Monoclinic TiCo2PtSi4 from first principles

The starting structure is that of PtSi (Pnma), with 1/2 of the Pt replaced by Co and 1/4 of the Pt replaced by Ti in one ordered arrangement.

Structure relaxed by PBE in the program VASP. Relaxed separately: the machine-learned potential PET-OMat-S.

Computing times, on virtual CPUs of a shared server
Method | k-points | One run
PBE (VASP) | 6×11×6 | 4.1 min on 2 CPUs
PET-OMat-S | n/a | under 1 s on 1 CPU
One run is the wall time to compute the 8-atom cell from scratch, at fixed geometry with those k-points, plus any analysis of its bands, orbitals and charges, which differs between methods.

The density of states is a broadened average over interpolated bands, and can be 20% or more from the value at the Fermi level itself. The properties listed below are for a state with no moment on Co. The k-mesh alone can make changes of about 3% in the density of states, so its trend here is hardly resolved.

Formation energy (eV/atom): PBE gives −0.496, PET-OMat-S gives −0.490
Volume per atom (Å³): PBE gives 13.64, PET-OMat-S gives 13.61
Bulk modulus (GPa): PET-OMat-S gives 157
Density of states at E_F (states/eV per atom): PBE gives 0.58

It has no band gap in PBE, and the states at the Fermi level are mainly Co d and Ti d.

At 0 K, PET-OMat-S finds it unstable, with imaginary vibration in a supercell of 32 atoms (down to 117i cm⁻¹).

The crystal is monoclinic (Pm). Its primitive cell in POSCAR format:
TiCo2PtSi4
1.0
5.5082 0 -0.001
0 3.2264 0
-0.052 0 6.14
Si Ti Co Pt
4 1 2 1
Direct
0.6769 0 0.0304
0.3277 0.5 0.9063
0.1579 0 0.4645
0.8199 0.5 0.6073
0.4961 0.5 0.3092
0.504 0 0.6718
0.0142 0 0.81
0.0033 0.5 0.2005